Relaxed structures: CsCrVCl6

One point defect at a time was put into CsCrVCl6: Cl vacancy; Li interstitial. The perfect cell has 27 atoms. Its lattice was held, and the atoms relaxed.

CsCrVCl6 (P312), spin-polarized, relaxed in r2SCAN+rVV10:
{"group": "P312", "cell": {"a": 6.23, "c": 7.83}, "sites": [["Cl", "6l", 0.0109, 0.3668, 0.3269], ["Cr", "1d", "1/3", "2/3", 0.5], ["Cs", "1a", 0, 0, 0], ["V", "1f", "2/3", "1/3", 0.5]]}

A neutral Cl vacancy in CsCrVCl6 (P312), 27-atom cell, spin-polarized, relaxed in r2SCAN:
26
Lattice="6.2806 0 7.9212 -3.1403 5.4392 7.9212 -3.1403 -5.4392 7.9212" pbc="T T T"
Cl 4.045 -0.018 5.28
Cl -1.93 3.333 5.268
Cs -0.061 0.052 7.94
Cl 2.045 -3.414 10.415
Cl -1.279 -2.085 10.375
Cl 2.368 -0.014 10.421
Cl -3.968 -0.063 10.595
Cl -1.073 1.962 10.639
Cl 1.96 3.44 10.573
V 0.014 -3.634 11.8
Cr 3.135 -1.825 11.789
Cr -0.022 3.652 11.922
Cr -3.013 -1.739 11.984
V 2.969 1.743 12.003
V -3.152 1.846 11.962
Cl 1.153 -1.866 13.084
Cl -1.971 -3.461 13.245
Cl 4.147 -3.421 13.193
Cl 4.006 -0.094 13.187
Cl -1.996 3.627 13.222
Cl 1.029 2.068 13.37
Cl -2.36 0.174 13.562
Cs -6.12 -0.109 15.732
Cs 0.055 -0.088 15.878
Cl -3.973 -0.095 18.404
Cl 1.971 3.475 18.402

A neutral Cl vacancy in CsCrVCl6 (P312), 27-atom cell, spin-polarized, relaxed in PBEsol:
26
Lattice="6.2018 0 7.7759 -3.1009 5.3709 7.7759 -3.1009 -5.3709 7.7759" pbc="T T T"
Cl -2.067 -3.41 5.186
Cl 3.977 0.029 5.181
Cl -1.907 3.313 5.197
Cs -3.008 5.276 7.702
Cs -0.018 0.022 7.811
Cl 1.959 -3.359 10.2
Cl -1.283 -2.052 10.195
Cl 2.394 0.042 10.228
Cl -3.931 -0.051 10.417
Cl -1.083 1.923 10.431
Cl 1.988 3.391 10.386
V -0.004 -3.582 11.575
Cr 3.096 -1.804 11.58
V -3.108 1.812 11.732
Cr -0.015 3.609 11.697
Cr -3.014 -1.735 11.763
V 2.97 1.737 11.799
Cl 1.087 -1.854 12.836
Cl -1.979 -3.466 12.961
Cl 3.953 -0.064 12.978
Cl -2.003 3.538 12.986
Cl 1.072 2.048 13.136
Cl -2.278 0.147 13.251
Cs 0.056 -0.066 15.591
Cl -3.922 -0.058 18.047
Cl 1.971 3.393 18.062

A neutral Cl vacancy in CsCrVCl6 (P312), 27-atom cell, spin-polarized, relaxed in r2SCAN+rVV10:
26
Lattice="6.23 0 7.83 -3.115 5.3953 7.83 -3.115 -5.3953 7.83" pbc="T T T"
Cl 4.027 -0.003 5.23
Cl -1.923 3.331 5.304
Cs -0.063 0.035 7.866
Cl 2.008 -3.365 10.228
Cl -1.338 -2.109 10.214
Cl 2.417 0.03 10.245
Cl -3.976 -0.082 10.481
Cl -1.039 1.904 10.53
Cl 1.971 3.44 10.46
V 0.004 -3.605 11.642
Cr 3.119 -1.8 11.614
V -3.125 1.812 11.828
Cr -0.009 3.612 11.798
Cr -3.023 -1.749 11.866
V 2.986 1.751 11.881
Cl 1.122 -1.801 12.88
Cl 4.087 -3.407 13.027
Cl 4.015 -0.1 13.03
Cl -1.959 -3.457 13.113
Cl -1.979 3.588 13.093
Cl 1.039 2.039 13.241
Cl -2.334 0.152 13.425
Cs -6.141 0.017 15.617
Cs 0.076 -0.115 15.687
Cl -3.948 -0.12 18.177
Cl 1.982 3.423 18.153

A neutral Li interstitial in CsCrVCl6 (P312), 27-atom cell, spin-polarized, relaxed in r2SCAN:
{"group": "R32", "cell": {"a": 10.878, "c": 23.764}, "sites": [["Cl", "18f", 0.0889, 0.5427, 0.0595], ["Cl", "18f", 0.0936, 0.5414, 0.3886], ["Cl", "18f", 0.1032, 0.5499, 0.7242], ["Cr", "9d", 0, 0.3354, 0], ["Cs", "3b", 0, 0, 0.5], ["Cs", "6c", 0, 0, 0.1722], ["Li", "3a", 0, 0, 0], ["V", "9d", 0, 0.6657, 0]]}

A neutral Li interstitial in CsCrVCl6 (P312), 27-atom cell, spin-polarized, relaxed in PBEsol:
{"group": "R32", "cell": {"a": 10.742, "c": 23.328}, "sites": [["Cl", "18f", 0.0879, 0.5452, 0.0595], ["Cl", "18f", 0.0934, 0.5438, 0.3885], ["Cl", "18f", 0.1028, 0.5518, 0.7246], ["Cr", "9d", 0, 0.3354, 0], ["Cs", "3b", 0, 0, 0.5], ["Cs", "6c", 0, 0, 0.1724], ["Li", "3a", 0, 0, 0], ["V", "9d", 0, 0.6661, 0]]}

A neutral Li interstitial in CsCrVCl6 (P312), 27-atom cell, spin-polarized, relaxed in r2SCAN+rVV10:
{"group": "R32", "cell": {"a": 10.791, "c": 23.49}, "sites": [["Cl", "18f", 0.0901, 0.5433, 0.5602], ["Cl", "18f", 0.0946, 0.542, 0.8894], ["Cl", "18f", 0.1033, 0.55, 0.225], ["Cr", "9e", 0, 0.3355, 0.5], ["Cs", "3a", 0, 0, 0], ["Cs", "6c", 0, 0, 0.3283], ["Li", "3b", 0, 0, 0.5], ["V", "9e", 0, 0.6656, 0.5]]}
